Orthorhombic Zr2Ru3NiSi3 from first principles

The starting structure is that of ZrRuSi (P-62m), with 1/3 of the Zr replaced by Ni in one ordered arrangement.

r2SCAN: meta-GGA DFT (our DFT code), gave the structure
HSE06: hybrid DFT (our DFT code), relaxed for itself
PET-OMat-S: machine-learned potential, relaxed for itself
MS1: meta-GGA DFT (VASP), relaxed for itself

Computing times, on virtual CPUs of a shared AMD EPYC server
Method | k-points | One run
r2SCAN (our DFT code) | 9×6×6 | 89 s on 1 CPU
LAK (VASP) | 9×6×6 | not given
MS1 (VASP) | 9×6×6 | not given
HSE06 (our DFT code) | 9×6×6 | 1.9 min on 6 CPUs
PET-OMat-S | n/a | under 1 s on 1 CPU
PBEsol+DMFT (w2dynamics) | 10×6×6 | not given
One run is the wall time to compute the 9-atom cell from scratch, at fixed geometry with those k-points, plus any analysis of its bands, orbitals and charges, which differs between methods. DMFT's k-points and times are for primitive cells, which can have fewer atoms, and one run covers its bands and all the iterations of its loop.

The properties listed below are for a state with no moment on Ni. HSE06 tends to make a metal's bands too wide and its moments too large, so a GGA is often nearer to measurement. MS1 is a meta-GGA “made simple”, with one fitted parameter. The density of states is a broadened average over interpolated bands, and can be 20% or more from the value at the Fermi level itself.

Property | r2SCAN | HSE06 | PET-OMat-S | MS1
Formation energy (eV/atom) | −0.727 | −0.818 | −0.708 | −0.637
Volume per atom (Å³) | 14.81 | 14.64 | 14.96 | 14.76
Bulk modulus (GPa) | 206 | n/a | 191 | n/a
Density of states within 0.4 eV of E_F (states/eV per atom) | 0.58 | 0.41 | n/a | 0.58
Shear modulus (GPa) | 71 | n/a | 76 | n/a
Debye temperature from elasticity (K) | 410 | n/a | 423 | n/a

It has no band gap in r2SCAN. It has none in HSE06 either. Dynamical mean-field theory (PBEsol+DMFT in w2dynamics; U = 8.5 eV and J = 0.93 eV on Ni d; U = 4.7 eV and J = 0.62 eV on Ru d) describes the paramagnet at 600 K. Such results depend on U and J. The paramagnet is a Fermi liquid. It has a mass enhancement of 1.2 and no large unscreened d moment.

At 0 K, PBEsol in our DFT code finds no imaginary vibration at the zone centre, though PET-OMat-S finds it unstable, with imaginary vibration in a supercell of 72 atoms (down to 68i cm⁻¹).

Orthorhombic, Amm2 (No. 38), with a = 3.654 Å, b = 10.912 Å, c = 6.686 Å
Si 2b (1/2, 0, 0.976), 4d (0, 0.3561, 0.012)
Ni 2b (1/2, 0, 0.589)
Zr 4e (1/2, 0.2074, 0.211)
Ru 4d (0, 0.3711, 0.374), 2a (0, 0, 0.241)